Relaxed structures: VFeGa

Films of VFeGa with (110) faces were cut to different thicknesses. Each has the bulk's composition, and bare surfaces. The in-plane lattice was held at the bulk's, and all atoms relaxed.

VFeGa (I4mm), relaxed in r2SCAN+rVV10:
{"group": "I4mm", "cell": {"a": 2.841, "c": 9.023}, "sites": [["Fe", "2a", 0, 0, 0.6449], ["Ga", "2a", 0, 0, 0.312], ["V", "2a", 0, 0, 0.0002]]}

The (110) surface of VFeGa (I4mm), 6.0 Å film, relaxed in r2SCAN:
9
Lattice="4.0278 0 0 -2.0139 4.5286 0 0 0 17.02" pbc="T T F"
Ga 2.014 2.794 6.224
V 2.014 0.103 6.556
Fe 0 1.255 6.641
Fe 2.014 1.328 8.51
Ga 0 2.815 8.51
V 2.014 4.502 8.51
Fe 0 1.255 10.379
V 2.014 0.103 10.464
Ga 2.014 2.794 10.796

The (110) surface of VFeGa (I4mm), 6.0 Å film, relaxed in PBEsol:
9
Lattice="4.0201 0 0 -2.01 4.4918 0 0 0 17.02" pbc="T T F"
Ga 2.01 2.78 6.223
V 2.01 0.103 6.559
Fe 0 1.247 6.65
Fe 2.01 1.309 8.51
Ga 0 2.797 8.51
V 2.01 4.446 8.51
Fe 0 1.247 10.37
V 2.01 0.103 10.461
Ga 2.01 2.78 10.797

The (110) surface of VFeGa (I4mm), 6.0 Å film, relaxed in r2SCAN+rVV10:
9
Lattice="4.0183 0 0 -2.0091 4.5114 0 0 0 17.02" pbc="T T F"
Ga 2.009 2.786 6.228
V 2.009 0.1 6.555
Fe 0 1.253 6.643
Fe 2.009 1.322 8.51
Ga 0 2.805 8.51
V 2.009 4.48 8.51
Fe 0 1.253 10.377
V 2.009 0.1 10.465
Ga 2.009 2.786 10.792

The (110) surface of VFeGa (I4mm), 10.0 Å film, relaxed in r2SCAN:
15
Lattice="4.0278 0 0 -2.0139 4.5286 0 0 0 21.04" pbc="T T F"
Ga 2.014 2.791 6.202
V 2.014 0.114 6.548
Fe 0 1.322 6.648
V 2.014 4.496 8.449
Fe 2.014 1.293 8.478
Ga 0 2.811 8.527
V 2.014 0.003 10.52
Fe 0 1.274 10.52
Ga 2.014 2.828 10.52
Ga 0 2.811 12.513
Fe 2.014 1.293 12.562
V 2.014 4.496 12.591
Fe 0 1.322 14.392
V 2.014 0.114 14.492
Ga 2.014 2.791 14.838

The (110) surface of VFeGa (I4mm), 10.0 Å film, relaxed in PBEsol:
15
Lattice="4.0201 0 0 -2.01 4.4918 0 0 0 21.04" pbc="T T F"
Ga 2.01 2.78 6.208
V 2.01 0.11 6.558
Fe 0 1.312 6.658
Fe 2.01 1.279 8.478
Ga 0 2.791 8.532
V 2.01 4.454 8.461
Fe 0 1.266 10.52
Ga 2.01 2.801 10.52
V 0 4.487 10.52
Ga 0 2.791 12.508
Fe 2.01 1.279 12.562
V 2.01 4.454 12.579
Fe 0 1.312 14.382
V 2.01 0.11 14.482
Ga 2.01 2.78 14.832

The (110) surface of VFeGa (I4mm), 10.0 Å film, relaxed in r2SCAN+rVV10:
15
Lattice="4.0183 0 0 -2.0091 4.5114 0 0 0 21.04" pbc="T T F"
Ga 2.009 2.784 6.21
V 2.009 0.11 6.553
Fe 0 1.318 6.653
Fe 2.009 1.289 8.483
Ga 0 2.801 8.532
V 2.009 4.476 8.455
V 2.009 0.001 10.52
Fe 0 1.272 10.52
Ga 2.009 2.817 10.52
Ga 0 2.801 12.508
Fe 2.009 1.289 12.557
V 2.009 4.476 12.585
Fe 0 1.318 14.387
V 2.009 0.11 14.487
Ga 2.009 2.784 14.83

The (110) surface of VFeGa (I4mm), 14.1 Å film, relaxed in r2SCAN:
21
Lattice="4.0278 0 0 -2.0139 4.5286 0 0 0 25.06" pbc="T T F"
Ga 2.014 2.799 6.203
V 2.014 0.124 6.539
Fe 0 1.319 6.644
Fe 2.014 1.297 8.474
Ga 0 2.811 8.515
V 2.014 4.494 8.469
Fe 0 1.298 10.532
Ga 2.014 2.82 10.519
V 0 4.525 10.5
V 0 0.004 12.53
Fe 2.014 1.293 12.53
Ga 0 2.822 12.53
Fe 0 1.298 14.528
Ga 2.014 2.82 14.54
V 0 4.525 14.56
Ga 0 2.811 16.545
Fe 2.014 1.297 16.586
V 2.014 4.494 16.591
Fe 0 1.319 18.416
V 2.014 0.124 18.521
Ga 2.014 2.799 18.857

The (110) surface of VFeGa (I4mm), 14.1 Å film, relaxed in PBEsol:
21
Lattice="4.0201 0 0 -2.01 4.4918 0 0 0 25.06" pbc="T T F"
Ga 2.01 2.786 6.21
V 2.01 0.12 6.553
Fe 0 1.31 6.657
Fe 2.01 1.286 8.477
Ga 0 2.793 8.525
V 2.01 4.455 8.479
Fe 0 1.286 10.535
Ga 2.01 2.797 10.523
V 0 4.484 10.508
Fe 2.01 1.281 12.53
Ga 0 2.799 12.53
V -2.01 4.491 12.53
Fe 0 1.286 14.525
Ga 2.01 2.797 14.537
V 0 4.484 14.552
Ga 0 2.793 16.535
Fe 2.01 1.286 16.583
V 2.01 4.455 16.581
Fe 0 1.31 18.403
V 2.01 0.12 18.507
Ga 2.01 2.786 18.85

The (110) surface of VFeGa (I4mm), 14.1 Å film, relaxed in r2SCAN+rVV10:
21
Lattice="4.0183 0 0 -2.0091 4.5114 0 0 0 25.06" pbc="T T F"
Ga 2.009 2.792 6.216
V 2.009 0.121 6.548
Fe 0 1.316 6.654
Fe 2.009 1.293 8.483
Ga 0 2.8 8.525
V 2.009 4.473 8.479
Fe 0 1.295 10.535
Ga 2.009 2.809 10.525
V 0 4.506 10.504
V 0 0.003 12.53
Fe 2.009 1.29 12.53
Ga 0 2.812 12.53
Fe 0 1.295 14.525
Ga 2.009 2.809 14.535
V 0 4.506 14.556
Ga 0 2.8 16.535
Fe 2.009 1.293 16.577
V 2.009 4.473 16.581
Fe 0 1.316 18.406
V 2.009 0.121 18.512
Ga 2.009 2.792 18.844

The (110) surface of VFeGa (I4mm), 18.1 Å film, relaxed in r2SCAN:
27
Lattice="4.0278 0 0 -2.0139 4.5286 0 0 0 29.08" pbc="T T F"
Ga 2.014 2.8 6.199
V 2.014 0.125 6.538
Fe 0 1.32 6.642
Fe 2.014 1.299 8.474
Ga 0 2.812 8.512
V 2.014 4.492 8.466
V 2.014 0.002 10.495
Fe 0 1.301 10.526
Ga 2.014 2.823 10.516
V 0 0.004 12.536
Fe 2.014 1.302 12.526
Ga 0 2.823 12.521
Fe 0 1.308 14.54
Ga 2.014 2.816 14.54
V 0 4.52 14.54
V 0 0.004 16.544
Fe 2.014 1.302 16.554
Ga 0 2.823 16.559
V 2.014 0.002 18.584
Fe 0 1.301 18.554
Ga 2.014 2.823 18.564
Fe 2.014 1.299 20.606
Ga 0 2.812 20.568
V 2.014 4.492 20.614
Fe 0 1.32 22.438
V 2.014 0.125 22.542
Ga 2.014 2.8 22.881

The (110) surface of VFeGa (I4mm), 18.1 Å film, relaxed in PBEsol:
27
Lattice="4.0201 0 0 -2.01 4.4918 0 0 0 29.08" pbc="T T F"
Ga 2.01 2.789 6.211
V 2.01 0.122 6.555
Fe 0 1.313 6.659
Fe 2.01 1.288 8.48
Ga 0 2.795 8.527
V 2.01 4.456 8.48
Fe 0 1.289 10.534
Ga 2.01 2.801 10.524
V 0 4.489 10.509
Fe 2.01 1.288 12.529
Ga 0 2.799 12.527
V 2.01 4.49 12.539
Fe 0 1.291 14.54
Ga 2.01 2.793 14.54
V 0 4.479 14.54
V 2.01 4.49 16.541
Fe 2.01 1.288 16.551
Ga 0 2.799 16.553
Fe 0 1.289 18.546
Ga 2.01 2.801 18.556
V 0 4.489 18.571
Fe 2.01 1.288 20.6
Ga 0 2.795 20.553
V 2.01 4.456 20.6
Fe 0 1.313 22.421
V 2.01 0.122 22.525
Ga 2.01 2.789 22.869

The (110) surface of VFeGa (I4mm), 18.1 Å film, relaxed in r2SCAN+rVV10:
27
Lattice="4.0183 0 0 -2.0091 4.5114 0 0 0 29.08" pbc="T T F"
Ga 2.009 2.792 6.217
V 2.009 0.121 6.552
Fe 0 1.316 6.656
Fe 2.009 1.295 8.487
Ga 0 2.801 8.526
V 2.009 4.472 8.48
V 2.009 0 10.505
Fe 0 1.298 10.535
Ga 2.009 2.812 10.526
V 0 0.002 12.54
Fe 2.009 1.298 12.531
Ga 0 2.812 12.526
Fe 0 1.305 14.54
Ga 2.009 2.806 14.54
V 0 4.502 14.54
V 0 0.002 16.54
Fe 2.009 1.298 16.549
Ga 0 2.812 16.554
Fe 0 1.298 18.545
V 2.009 0 18.575
Ga 2.009 2.812 18.554
Fe 2.009 1.295 20.593
Ga 0 2.801 20.554
V 2.009 4.472 20.6
Fe 0 1.316 22.424
V 2.009 0.121 22.528
Ga 2.009 2.792 22.863
